Relaxed structures: NiGe

Biaxial strain was applied to NiGe in the (001) plane. Positive strain is tensile. The atoms and the rest of the lattice relaxed, so that the only stress is the imposed one.

NiGe (Pnma), -1.2% biaxial strain in the (001) plane, relaxed in PBEsol (VASP):
{"group": "Pnma", "cell": {"a": 5.234, "b": 3.418, "c": 5.819}, "sites": [["Ge", "4c", 0.1893, 0.25, 0.4134], ["Ni", "4c", 0.0067, 0.25, 0.8088]]}

NiGe (Pnma), -2.4% biaxial strain in the (001) plane, relaxed in PBEsol (VASP):
{"group": "Pnma", "cell": {"a": 5.171, "b": 3.376, "c": 5.908}, "sites": [["Ge", "4c", 0.19, 0.25, 0.4163], ["Ni", "4c", 0.006, 0.25, 0.807]]}

NiGe (Pnma), -3.6% biaxial strain in the (001) plane, relaxed in PBEsol (VASP):
{"group": "Pnma", "cell": {"a": 5.107, "b": 3.335, "c": 6.005}, "sites": [["Ge", "4c", 0.1913, 0.25, 0.4195], ["Ni", "4c", 0.0051, 0.25, 0.8045]]}

NiGe (Pnma), -3.6% biaxial strain in the (001) plane, other dimensions held, relaxed in PBEsol (VASP):
{"group": "Pnma", "cell": {"a": 5.107, "b": 3.335, "c": 5.726}, "sites": [["Ge", "4c", 0.1856, 0.25, 0.414], ["Ni", "4c", 0.0086, 0.25, 0.8115]]}
